Crystal record: ScBiFe2O6 (P4/mmm)

The starting structure is that of BiFeO3 (R-3m), with 1/2 of the Bi replaced by Sc in one ordered arrangement.

Structure relaxed by PBEsol in the program VASP. Also run on that structure: r2SCAN (VASP). Relaxed separately: the machine-learned potential PET-OMat-S.

Computing times, on virtual CPUs of a shared server
Method | k-points | One run
PBEsol (VASP) | 9×6×6 | 3.4 min on 2 CPUs
r2SCAN (VASP) | 9×6×6 | 7.1 min on 4 CPUs
PET-OMat-S | n/a | under 1 s on 1 CPU
One run is the wall time to compute the 10-atom cell from scratch, at fixed geometry with those k-points, plus any analysis of its bands, orbitals and charges, which differs between methods.

A machine-learned potential finds that this structure, once disturbed, distorts and gains at least 417 meV per atom. The density of states is a broadened average over interpolated bands, and can be 20% or more from the value at the Fermi level itself. PBEsol often misses the gap of magnetic compounds like this one. The spins were started parallel, and another order may lie lower.

The crystal is tetragonal, P4/mmm (No. 123), with a = 5.286 Å, c = 3.723 Å. Its sites are O 4k (0.259, 0.259, 1/2), 2f (0, 1/2, 0); Sc 1c (1/2, 1/2, 0); Fe 2e (0, 1/2, 1/2); Bi 1a (0, 0, 0).

Method | Formation energy (eV/atom) | Spin moment per atom (μB) | Volume per atom (Å³) | Density of states at E_F (states/eV per atom)
PBEsol | −1.556 | 0.51 | 10.41 | 0.56
PET-OMat-S | n/a | n/a | 11.68 | n/a
r2SCAN | n/a | 0.63 | n/a | 0.48

It has no band gap in PBEsol, and the states at the Fermi level are mainly Fe d. Local-orbital PBE in the program CP2K has no result, as it didn't converge within the allowed steps.

At 0 K, PET-OMat-S finds it unstable, with imaginary vibration at the zone centre (down to 321i cm⁻¹).